Relaxed structures: Ge3Si3N8

Biaxial strain was applied to Ge3Si3N8 in the (0001) plane. Positive strain is tensile. The atoms and the rest of the lattice relaxed, so that the only stress is the imposed one.

Ge3Si3N8 (P-6), +1.2% biaxial strain in the (0001) plane, relaxed in PBE (VASP):
{"group": "P-6", "cell": {"a": 7.98, "c": 3.001}, "sites": [["Ge", "3j", 0.3996, 0.2278, 0], ["N", "1d", "1/3", "2/3", 0.5], ["N", "1e", "2/3", "1/3", 0], ["N", "3j", 0.0414, 0.3449, 0], ["N", "3k", 0.3161, 0.2988, 0.5], ["Si", "3k", 0.1774, 0.4138, 0.5]]}

Ge3Si3N8 (P-6), +2.4% biaxial strain in the (0001) plane, relaxed in PBE (VASP):
{"group": "P-6", "cell": {"a": 8.075, "c": 2.989}, "sites": [["Ge", "3j", 0.0669, 0.5603, 0], ["N", "1b", 0, 0, 0.5], ["N", "1c", "1/3", "2/3", 0], ["N", "3j", 0.3224, 0.0312, 0], ["N", "3k", 0.3667, 0.3511, 0.5], ["Si", "3k", 0.2525, 0.0983, 0.5]]}

Ge3Si3N8 (P-6), +3.6% biaxial strain in the (0001) plane, relaxed in PBE (VASP):
{"group": "P-6", "cell": {"a": 8.17, "c": 2.979}, "sites": [["Ge", "3j", 0.4008, 0.2263, 0], ["N", "1d", "1/3", "2/3", 0.5], ["N", "1e", "2/3", "1/3", 0], ["N", "3j", 0.0429, 0.3439, 0], ["N", "3k", 0.3189, 0.3008, 0.5], ["Si", "3k", 0.1805, 0.4144, 0.5]]}

Ge3Si3N8 (P-6), +3.6% biaxial strain in the (0001) plane, other dimensions held, relaxed in PBE (VASP):
{"group": "P-6", "cell": {"a": 8.17, "c": 3.015}, "sites": [["Ge", "3j", 0.0669, 0.559, 0], ["N", "1b", 0, 0, 0.5], ["N", "1c", "1/3", "2/3", 0], ["N", "3j", 0.3227, 0.0335, 0], ["N", "3k", 0.3669, 0.3526, 0.5], ["Si", "3k", 0.2527, 0.1001, 0.5]]}
